Relaxed structures: YCo2Ge2

In YCo2Ge2, every Y atom was replaced by Ca or Sr. Each began in the structure of YCo2Ge2, and the atoms and the lattice relaxed within its symmetry.

YCo2Ge2 (I4/mmm), relaxed in RPBE (GPAW):
{"group": "I4/mmm", "cell": {"a": 3.989, "c": 10.224}, "sites": [["Co", "4d", 0, 0.5, 0.25], ["Ge", "4e", 0, 0, 0.3722], ["Y", "2a", 0, 0, 0]]}

YCo2Ge2 (I4/mmm), relaxed in LDA (SIESTA):
{"group": "I4/mmm", "cell": {"a": 3.883, "c": 9.935}, "sites": [["Co", "4d", 0, 0.5, 0.25], ["Ge", "4e", 0, 0, 0.3728], ["Y", "2a", 0, 0, 0]]}

SrCo2Ge2 (I4/mmm), relaxed in RPBE (GPAW):
{"group": "I4/mmm", "cell": {"a": 4.071, "c": 11.119}, "sites": [["Co", "4d", 0, 0.5, 0.25], ["Ge", "4e", 0, 0, 0.3582], ["Sr", "2a", 0, 0, 0]]}

SrCo2Ge2 (I4/mmm), relaxed in LDA (SIESTA):
{"group": "I4/mmm", "cell": {"a": 3.946, "c": 10.543}, "sites": [["Co", "4d", 0, 0.5, 0.25], ["Ge", "4e", 0, 0, 0.3634], ["Sr", "2a", 0, 0, 0]]}

CaCo2Ge2 (I4/mmm), held on the lattice of YCo2Ge2, relaxed in PBEsol (VASP):
{"group": "I4/mmm", "cell": {"a": 3.903, "c": 10.013}, "sites": [["Ca", "2a", 0, 0, 0], ["Co", "4d", 0, 0.5, 0.25], ["Ge", "4e", 0, 0, 0.3703]]}

CaCo2Ge2 (I4/mmm), held on the lattice of YCo2Ge2, relaxed in LDA (SIESTA):
{"group": "I4/mmm", "cell": {"a": 3.883, "c": 9.937}, "sites": [["Ca", "2a", 0, 0, 0], ["Co", "4d", 0, 0.5, 0.25], ["Ge", "4e", 0, 0, 0.3714]]}
